Monoclinic PdNiSi2 from first principles

The starting structure is that of PdSi (Pnma), with 1/2 of the Pd replaced by Ni in one ordered arrangement.

We optimised the atoms and lattice with plane-wave PBEsol in VASP, keeping the symmetry. For comparison we relaxed it with the machine-learned potential PET-OMat-S.

Computing times, on virtual CPUs of a shared server
Method | k-points | One run
PBEsol (VASP) | 4×9×4 | 2.7 min on 4 CPUs
r2SCAN (VASP) | 4×9×4 | 4.7 min on 8 CPUs
PET-OMat-S | n/a | under 1 s on 1 CPU
One run is the wall time to compute the 16-atom cell from scratch, at fixed geometry with those k-points, plus any analysis of its bands, orbitals and charges, which differs between methods.

The density of states is a broadened average over interpolated bands, and can be 20% or more from the value at the Fermi level itself. The properties listed below are for a state with no moment on Ni. The k-mesh alone can make changes of about 3% in the density of states, so its trend here is hardly resolved.

The crystal is monoclinic (P21/m). Its primitive cell in fractional coordinates:
a, b, c = 7.931, 3.401, 7.897 Å; α, β, γ = 90°, 95.11°, 90°
Si 0.0521 0.25 0.1409
Si 0.4539 0.75 0.3818
Si 0.6273 0.25 0.0586
Si 0.8701 0.75 0.4615
Si 0.5461 0.25 0.6182
Si 0.9479 0.75 0.8591
Si 0.1299 0.25 0.5385
Si 0.3727 0.75 0.9414
Ni 0.6589 0.25 0.3551
Ni 0.1536 0.75 0.3467
Ni 0.3411 0.75 0.6449
Ni 0.8464 0.25 0.6533
Pd 0.8409 0.75 0.1597
Pd 0.3487 0.25 0.1649
Pd 0.1591 0.25 0.8403
Pd 0.6513 0.75 0.8351

Formation energy (eV/atom): PBEsol gives −0.574, PET-OMat-S gives −0.461
Volume per atom (Å³): PBEsol gives 13.26, PET-OMat-S gives 13.66
Bulk modulus (GPa): PET-OMat-S gives 150
Density of states within 0.4 eV of E_F (states/eV per atom): PBEsol gives 0.28

It has no band gap in PBEsol.

At 0 K, PET-OMat-S finds no imaginary vibration in a supercell of 64 atoms.